Computed properties of Co2InBi2 (P21/m)

Co2InBi2 was modelled from Au2InBi2 (P21/m) by replacing Au by Co.

GPAW relaxed the cell in PBEsol, with GPAW's PBE PAW data sets, plane waves to 650 eV, Gaussian smearing of 0.1 eV. A copy was also relaxed with the machine-learned potential PET-OMat-S.

Computing times, on virtual CPUs of a shared Intel Xeon server
Method | k-points | One run
PBEsol (GPAW) | 5×7×3 | 2.1 min on 6 CPUs
r2SCAN (VASP) | 5×7×3 | not given
PET-OMat-S | n/a | under 1 s on 1 CPU
One run is the wall time to compute the 10-atom cell from scratch, at fixed geometry with those k-points, plus any analysis of its bands, orbitals and charges, which differs between methods.

In a related crystal, the density of states at E_F still moved on a denser k-mesh. The properties listed below are for a state with no moment on Co. The density of states is a broadened average over interpolated bands, and can be 20% or more from the value at the Fermi level itself.

data_Co2InBi2
_symmetry_space_group_name_H-M 'P21/m'
_symmetry_Int_Tables_number 11
_cell_length_a 5.119
_cell_length_b 4.089
_cell_length_c 9.397
_cell_angle_alpha 90
_cell_angle_beta 96.06
_cell_angle_gamma 90
loop_
_atom_site_label
_atom_site_fract_x
_atom_site_fract_y
_atom_site_fract_z
In1 0.0998 0.25 0.2921
Co1 0.1468 0.75 0.4688
Co2 0.2674 0.75 0.1601
Bi1 0.3758 0.25 0.6201
Bi2 0.2492 0.25 0.9687

At 0 K, PET-OMat-S finds no imaginary vibration in a supercell of 80 atoms. In PBEsol it is unstable against its elements.

Formation energy (eV/atom): PBEsol gives 0.149, PET-OMat-S gives 0.207
Volume per atom (Å³): PBEsol gives 19.56, PET-OMat-S gives 20.73
Bulk modulus (GPa): PET-OMat-S gives 69
Density of states at E_F (states/eV per atom): PBEsol gives 0.81

It has no band gap in PBEsol, and the states at the Fermi level are mainly Co d.